Relaxed structures: In2Ga3As3Bi2

In In2Ga3As3Bi2, every As atom was replaced by N or P. Each began in the structure of In2Ga3As3Bi2, and the atoms and the lattice relaxed within its symmetry.

In2Ga3As3Bi2 (R3m), relaxed in r2SCAN+SOC (our DFT code):
{"group": "R3m", "cell": {"a": 4.304, "c": 53.743}, "sites": [["As", "3a", 0, 0, 0.0576], ["As", "3a", 0, 0, 0.4503], ["As", "3a", 0, 0, 0.8427], ["Bi", "3a", 0, 0, 0.2472], ["Bi", "3a", 0, 0, 0.6503], ["Ga", "3a", 0, 0, 0.4044], ["Ga", "3a", 0, 0, 0.5995], ["Ga", "3a", 0, 0, 0.7967], ["In", "3a", 0, 0, 0.0087], ["In", "3a", 0, 0, 0.1926]]}

In2Ga3As3Bi2 (R3m), relaxed in HSE06 (our DFT code):
{"group": "R3m", "cell": {"a": 4.314, "c": 53.427}, "sites": [["As", "3a", 0, 0, 0.1569], ["As", "3a", 0, 0, 0.5498], ["As", "3a", 0, 0, 0.9428], ["Bi", "3a", 0, 0, 0.3495], ["Bi", "3a", 0, 0, 0.7524], ["Ga", "3a", 0, 0, 0.2032], ["Ga", "3a", 0, 0, 0.4004], ["Ga", "3a", 0, 0, 0.5961], ["In", "3a", 0, 0, 0.807], ["In", "3a", 0, 0, 0.9921]]}

In2Ga3N3Bi2 (R3m), unstable to distortion according to a learned potential, relaxed in PBEsol (our DFT code):
{"group": "R3m", "cell": {"a": 3.295, "c": 59.569}, "sites": [["Bi", "3a", 0, 0, 0.224], ["Bi", "3a", 0, 0, 0.6531], ["Ga", "3a", 0, 0, 0.4169], ["Ga", "3a", 0, 0, 0.6033], ["Ga", "3a", 0, 0, 0.7932], ["In", "3a", 0, 0, 0.0364], ["In", "3a", 0, 0, 0.1738], ["N", "3a", 0, 0, 0.0737], ["N", "3a", 0, 0, 0.4498], ["N", "3a", 0, 0, 0.8256]]}

In2Ga3N3Bi2 (R3m), unstable to distortion according to a learned potential, relaxed in r2SCAN+SOC (our DFT code):
{"group": "R3m", "cell": {"a": 3.301, "c": 61.419}, "sites": [["Bi", "3a", 0, 0, 0.2213], ["Bi", "3a", 0, 0, 0.651], ["Ga", "3a", 0, 0, 0.4186], ["Ga", "3a", 0, 0, 0.6022], ["Ga", "3a", 0, 0, 0.7935], ["In", "3a", 0, 0, 0.0395], ["In", "3a", 0, 0, 0.1727], ["N", "3a", 0, 0, 0.0757], ["N", "3a", 0, 0, 0.4505], ["N", "3a", 0, 0, 0.825]]}

In2Ga3N3Bi2 (R3m), unstable to distortion according to a learned potential, relaxed in HSE06 (our DFT code):
{"group": "R3m", "cell": {"a": 3.303, "c": 60.188}, "sites": [["Bi", "3a", 0, 0, 0.3473], ["Bi", "3a", 0, 0, 0.7771], ["Ga", "3a", 0, 0, 0.2067], ["Ga", "3a", 0, 0, 0.397], ["Ga", "3a", 0, 0, 0.5825], ["In", "3a", 0, 0, 0.8268], ["In", "3a", 0, 0, 0.9625], ["N", "3a", 0, 0, 0.1746], ["N", "3a", 0, 0, 0.55], ["N", "3a", 0, 0, 0.9256]]}

In2Ga3P3Bi2 (R3m), unstable to distortion according to a learned potential, relaxed in PBEsol (our DFT code):
{"group": "R3m", "cell": {"a": 4.179, "c": 52.646}, "sites": [["Bi", "3a", 0, 0, 0.3491], ["Bi", "3a", 0, 0, 0.7544], ["Ga", "3a", 0, 0, 0.204], ["Ga", "3a", 0, 0, 0.4005], ["Ga", "3a", 0, 0, 0.5945], ["In", "3a", 0, 0, 0.8098], ["In", "3a", 0, 0, 0.9884], ["P", "3a", 0, 0, 0.159], ["P", "3a", 0, 0, 0.5496], ["P", "3a", 0, 0, 0.9405]]}

In2Ga3P3Bi2 (R3m), unstable to distortion according to a learned potential, relaxed in rMS-RPBEl (VASP):
{"group": "R3m", "cell": {"a": 4.221, "c": 53.349}, "sites": [["Bi", "3a", 0, 0, 0.3493], ["Bi", "3a", 0, 0, 0.7543], ["Ga", "3a", 0, 0, 0.2035], ["Ga", "3a", 0, 0, 0.4006], ["Ga", "3a", 0, 0, 0.5945], ["In", "3a", 0, 0, 0.8095], ["In", "3a", 0, 0, 0.9888], ["P", "3a", 0, 0, 0.1588], ["P", "3a", 0, 0, 0.5497], ["P", "3a", 0, 0, 0.941]]}

In2Ga3P3Bi2 (R3m), unstable to distortion according to a learned potential, relaxed in r2SCAN+SOC (our DFT code):
{"group": "R3m", "cell": {"a": 4.198, "c": 52.925}, "sites": [["Bi", "3a", 0, 0, 0.349], ["Bi", "3a", 0, 0, 0.7544], ["Ga", "3a", 0, 0, 0.204], ["Ga", "3a", 0, 0, 0.4005], ["Ga", "3a", 0, 0, 0.5944], ["In", "3a", 0, 0, 0.8099], ["In", "3a", 0, 0, 0.9885], ["P", "3a", 0, 0, 0.159], ["P", "3a", 0, 0, 0.5497], ["P", "3a", 0, 0, 0.9406]]}

In2Ga3P3Bi2 (R3m), unstable to distortion according to a learned potential, relaxed in HSE06 (our DFT code):
{"group": "R3m", "cell": {"a": 4.209, "c": 52.548}, "sites": [["Bi", "3a", 0, 0, 0.3489], ["Bi", "3a", 0, 0, 0.7539], ["Ga", "3a", 0, 0, 0.2038], ["Ga", "3a", 0, 0, 0.4005], ["Ga", "3a", 0, 0, 0.5949], ["In", "3a", 0, 0, 0.8094], ["In", "3a", 0, 0, 0.9893], ["P", "3a", 0, 0, 0.1585], ["P", "3a", 0, 0, 0.5497], ["P", "3a", 0, 0, 0.9411]]}

In2Ga3P3Bi2 (R3m), held on the lattice of In2Ga3As3Bi2, relaxed in r2SCAN (our DFT code):
{"group": "R3m", "cell": {"a": 4.305, "c": 53.603}, "sites": [["Bi", "3a", 0, 0, 0.2462], ["Bi", "3a", 0, 0, 0.6514], ["Ga", "3a", 0, 0, 0.4055], ["Ga", "3a", 0, 0, 0.5994], ["Ga", "3a", 0, 0, 0.7961], ["In", "3a", 0, 0, 0.011], ["In", "3a", 0, 0, 0.1901], ["P", "3a", 0, 0, 0.059], ["P", "3a", 0, 0, 0.4502], ["P", "3a", 0, 0, 0.8411]]}

In2Ga3P3Bi2 (R3m), held on the lattice of In2Ga3As3Bi2, relaxed in PBEsol (our DFT code):
{"group": "R3m", "cell": {"a": 4.282, "c": 53.628}, "sites": [["Bi", "3a", 0, 0, 0.2459], ["Bi", "3a", 0, 0, 0.6513], ["Ga", "3a", 0, 0, 0.4055], ["Ga", "3a", 0, 0, 0.5994], ["Ga", "3a", 0, 0, 0.7961], ["In", "3a", 0, 0, 0.0114], ["In", "3a", 0, 0, 0.19], ["P", "3a", 0, 0, 0.0591], ["P", "3a", 0, 0, 0.4502], ["P", "3a", 0, 0, 0.8411]]}

In2Ga3P3Bi2 (R3m), held on the lattice of In2Ga3As3Bi2, relaxed in r2SCAN+SOC (our DFT code):
{"group": "R3m", "cell": {"a": 4.304, "c": 53.743}, "sites": [["Bi", "3a", 0, 0, 0.246], ["Bi", "3a", 0, 0, 0.6515], ["Ga", "3a", 0, 0, 0.4056], ["Ga", "3a", 0, 0, 0.5995], ["Ga", "3a", 0, 0, 0.7961], ["In", "3a", 0, 0, 0.0112], ["In", "3a", 0, 0, 0.1899], ["P", "3a", 0, 0, 0.0591], ["P", "3a", 0, 0, 0.4502], ["P", "3a", 0, 0, 0.8409]]}

In2Ga3P3Bi2 (R3m), held on the lattice of In2Ga3As3Bi2, relaxed in HSE06 (our DFT code):
{"group": "R3m", "cell": {"a": 4.314, "c": 53.429}, "sites": [["Bi", "3a", 0, 0, 0.3485], ["Bi", "3a", 0, 0, 0.7536], ["Ga", "3a", 0, 0, 0.2037], ["Ga", "3a", 0, 0, 0.4005], ["Ga", "3a", 0, 0, 0.5948], ["In", "3a", 0, 0, 0.8096], ["In", "3a", 0, 0, 0.9896], ["P", "3a", 0, 0, 0.1585], ["P", "3a", 0, 0, 0.5498], ["P", "3a", 0, 0, 0.9414]]}
